Relaxed structures: Mg2GeSiO6

One point defect at a time was put into Mg2GeSiO6: Mg-on-Si antisite; Ge vacancy. The perfect cell has 40 atoms. Its lattice was held, and the atoms relaxed.

A neutral Mg-on-Si antisite in Mg2GeSiO6 (R3), 40-atom cell, spin-polarized, relaxed in PBE:
{"group": "R3", "cell": {"a": 9.804, "c": 13.791}, "sites": [["Ge", "3a", 0, 0, 0.1544], ["Ge", "9b", 0.0003, 0.4991, 0.1538], ["Mg", "3a", 0, 0, 0.358], ["Mg", "3a", 0, 0, 0.648], ["Mg", "3a", 0, 0, 0.8503], ["Mg", "9b", 0.167, 0.832, 0.6941], ["Mg", "9b", 0.1675, 0.8312, 0.9724], ["O", "9b", 0.0199, 0.3504, 0.2397], ["O", "9b", 0.0223, 0.8557, 0.2429], ["O", "9b", 0.0248, 0.6817, 0.0934], ["O", "9b", 0.0261, 0.1812, 0.0909], ["O", "9b", 0.1547, 0.6716, 0.2411], ["O", "9b", 0.1609, 0.477, 0.0914], ["O", "9b", 0.1672, 0.0158, 0.7508], ["O", "9b", 0.169, 0.6966, 0.5835], ["Si", "9b", 0.0012, 0.5007, 0.8423]]}
